Relaxed structures: AuO2F6

In AuO2F6 at 1 GPa, every Au atom was replaced by Cu or Ag. Each began in the structure of AuO2F6, and the atoms and the lattice relaxed at 1 GPa within its symmetry.

AuO2F6 (P-1), at 1 GPa, spin-polarized, relaxed in BEEF-vdW (VASP):
{"group": "P-1", "cell": {"a": 5.087, "b": 5.172, "c": 5.189, "alpha": 102.71, "beta": 97.46, "gamma": 104.43}, "sites": [["Au", "1a", 0, 0, 0], ["F", "2i", 0.0365, 0.6562, 0.7815], ["F", "2i", 0.2137, 0.9684, 0.3259], ["F", "2i", 0.3414, 0.2132, 0.9263], ["O", "2i", 0.4492, 0.5868, 0.4843]]}

AuO2F6 (P-1), at 1 GPa, spin-polarized, relaxed in r2SCAN+rVV10 (our DFT code):
{"group": "P-1", "cell": {"a": 4.847, "b": 4.911, "c": 4.958, "alpha": 102.49, "beta": 104.04, "gamma": 97.86}, "sites": [["Au", "1a", 0, 0, 0], ["F", "2i", 0.0353, 0.7786, 0.647], ["F", "2i", 0.2144, 0.3418, 0.9688], ["F", "2i", 0.3549, 0.932, 0.2144], ["O", "2i", 0.4469, 0.4799, 0.586]]}

AuO2F6 (P-1), at 1 GPa, spin-polarized, relaxed in vdW-DF-C09 (SIESTA):
{"group": "P-1", "cell": {"a": 4.745, "b": 4.844, "c": 4.867, "alpha": 103.59, "beta": 97.11, "gamma": 103.01}, "sites": [["Au", "1a", 0, 0, 0], ["F", "2i", 0.0423, 0.6269, 0.7754], ["F", "2i", 0.2137, 0.9735, 0.3557], ["F", "2i", 0.3688, 0.2172, 0.9314], ["O", "2i", 0.447, 0.5937, 0.4805]]}

CuO2F6 (P-1), at 1 GPa, spin-polarized, relaxed in r2SCAN+D3(BJ) (our DFT code):
{"group": "P-1", "cell": {"a": 4.797, "b": 4.818, "c": 4.848, "alpha": 106.25, "beta": 103.29, "gamma": 96.21}, "sites": [["Cu", "1a", 0, 0, 0], ["F", "2i", 0.0804, 0.6724, 0.7907], ["F", "2i", 0.2234, 0.9718, 0.3315], ["F", "2i", 0.3057, 0.2042, 0.9584], ["O", "2i", 0.4861, 0.4482, 0.5884]]}

CuO2F6 (P-1), at 1 GPa, spin-polarized, relaxed in rVV10 (our DFT code):
{"group": "P-1", "cell": {"a": 4.653, "b": 4.847, "c": 4.907, "alpha": 103.25, "beta": 107.76, "gamma": 93.16}, "sites": [["Cu", "1a", 0, 0, 0], ["F", "2i", 0.0473, 0.7648, 0.6692], ["F", "2i", 0.2167, 0.3061, 0.9659], ["F", "2i", 0.3458, 0.9144, 0.236], ["O", "2i", 0.4511, 0.4805, 0.5892]]}

CuO2F6 (P-1), at 1 GPa, spin-polarized, relaxed in BEEF-vdW (VASP):
{"group": "P-1", "cell": {"a": 4.952, "b": 5.008, "c": 5.089, "alpha": 103.86, "beta": 94.91, "gamma": 106.96}, "sites": [["Cu", "1a", 0, 0, 0], ["F", "2i", 0.0305, 0.6682, 0.7756], ["F", "2i", 0.209, 0.9627, 0.2949], ["F", "2i", 0.3275, 0.2163, 0.9155], ["O", "2i", 0.4522, 0.5913, 0.4894]]}

CuO2F6 (P-1), at 1 GPa, spin-polarized, relaxed in HSE06+D3(BJ) (our DFT code):
{"group": "P-1", "cell": {"a": 4.889, "b": 4.912, "c": 4.983, "alpha": 106.58, "beta": 101.82, "gamma": 97.69}, "sites": [["Cu", "1a", 0, 0, 0], ["F", "2i", 0.0791, 0.6873, 0.7854], ["F", "2i", 0.2173, 0.9694, 0.3118], ["F", "2i", 0.2963, 0.214, 0.9624], ["O", "2i", 0.4877, 0.4447, 0.5807]]}

AgO2F6 (P-1), at 1 GPa, spin-polarized, relaxed in BEEF-vdW (VASP):
{"group": "P-1", "cell": {"a": 5.064, "b": 5.154, "c": 5.179, "alpha": 102.75, "beta": 97.24, "gamma": 105.48}, "sites": [["Ag", "1a", 0, 0, 0], ["F", "2i", 0.0309, 0.6553, 0.7791], ["F", "2i", 0.2175, 0.9698, 0.3229], ["F", "2i", 0.3412, 0.2154, 0.9209], ["O", "2i", 0.4483, 0.5864, 0.4874]]}

AgO2F6 (P-1), at 1 GPa, spin-polarized, relaxed in r2SCAN+rVV10 (our DFT code):
{"group": "P-1", "cell": {"a": 4.831, "b": 4.884, "c": 4.942, "alpha": 102.54, "beta": 104.67, "gamma": 97.69}, "sites": [["Ag", "1a", 0, 0, 0], ["F", "2i", 0.0338, 0.7768, 0.6493], ["F", "2i", 0.2157, 0.338, 0.9676], ["F", "2i", 0.352, 0.928, 0.2158], ["O", "2i", 0.4467, 0.4804, 0.5857]]}

AgO2F6 (P-1), at 1 GPa, spin-polarized, relaxed in vdW-DF-C09 (SIESTA):
{"group": "P-1", "cell": {"a": 4.698, "b": 4.811, "c": 4.853, "alpha": 102.26, "beta": 104.93, "gamma": 96.55}, "sites": [["Ag", "1a", 0, 0, 0], ["F", "2i", 0.0406, 0.771, 0.6337], ["F", "2i", 0.2179, 0.3546, 0.9715], ["F", "2i", 0.3734, 0.9254, 0.2267], ["O", "2i", 0.4446, 0.4817, 0.5911]]}
